Relaxed structures: In5GaN6

In In5GaN6, one N atom in 12 (site 2 of 4) was replaced by O, S or Se. All runs used one cell of 24 atoms, in which the atoms and the lattice relaxed.

O substituting for N (site 2 of 4) in In5GaN6 (Pmm2), 1 in 12, relaxed in PBE:
24
Lattice="-3.5125 -0.0006 4.9752 3.5125 -0.0006 4.9752 0 10.597 -0.0013" pbc="T T T"
N 0 5.305 3.525
N 0 1.805 3.762
O 0 8.783 3.777
In 0 0.056 5.016
In 0 3.618 4.971
In 0 6.911 4.998
N -1.757 3.686 6.275
N 1.757 3.686 6.275
N -1.765 6.918 6.279
N 1.765 6.918 6.279
N -1.766 10.589 6.262
N 1.766 10.589 6.262
Ga -1.751 5.29 7.435
Ga 1.751 5.29 7.435
In -1.715 8.768 7.431
In 1.715 8.768 7.431
In -1.753 1.837 7.466
In 1.753 1.837 7.466
N 0 5.296 8.501
N 0 1.811 8.744
N 0 8.788 8.752
In 0 0.009 9.947
In 0 3.623 9.943
In 0 6.963 9.933

S substituting for N (site 2 of 4) in In5GaN6 (Pmm2), 1 in 12, relaxed in PBE:
24
Lattice="-3.5586 0.0026 5.0239 3.5586 0.0026 5.0239 0 10.7838 0.0053" pbc="T T T"
In 0 3.683 0.003
In -1.775 1.901 2.542
In 1.775 1.901 2.542
Ga -1.768 5.354 2.504
Ga 1.768 5.354 2.504
N 0 5.325 3.568
N 0 1.921 3.793
S 0 8.957 3.864
In 0 3.673 5.06
In 0 0.324 5.19
In 0 6.79 5.151
N -1.81 0.058 6.325
N 1.81 0.058 6.325
N -1.786 3.757 6.346
N 1.786 3.757 6.346
N -1.803 6.981 6.343
N 1.803 6.981 6.343
In -1.592 8.925 7.34
In 1.592 8.925 7.34
N 0 5.382 8.591
N 0 1.856 8.833
N 0 8.944 8.821
In 0 0.021 10.019
In 0 7.083 10.005

Se substituting for N (site 2 of 4) in In5GaN6 (Pmm2), 1 in 12, relaxed in PBE:
24
Lattice="-3.5717 0.0041 5.0334 3.5717 0.0041 5.0334 0 10.8464 0.0086" pbc="T T T"
In 0 3.703 0.006
Ga -1.768 5.377 2.515
Ga 1.768 5.377 2.515
In -1.778 1.919 2.556
In 1.778 1.919 2.556
N 0 5.334 3.578
N 0 1.96 3.802
Se 0 9.019 3.894
In 0 3.696 5.083
In 0 0.402 5.237
In 0 6.767 5.19
N -1.822 0.08 6.337
N 1.822 0.08 6.337
N -1.795 3.779 6.363
N 1.795 3.779 6.363
N -1.815 7.002 6.355
N 1.815 7.002 6.355
In -1.564 8.976 7.305
In 1.564 8.976 7.305
N 0 5.41 8.609
N 0 8.997 8.829
N 0 1.873 8.851
In 0 0.023 10.029
In 0 7.125 10.014
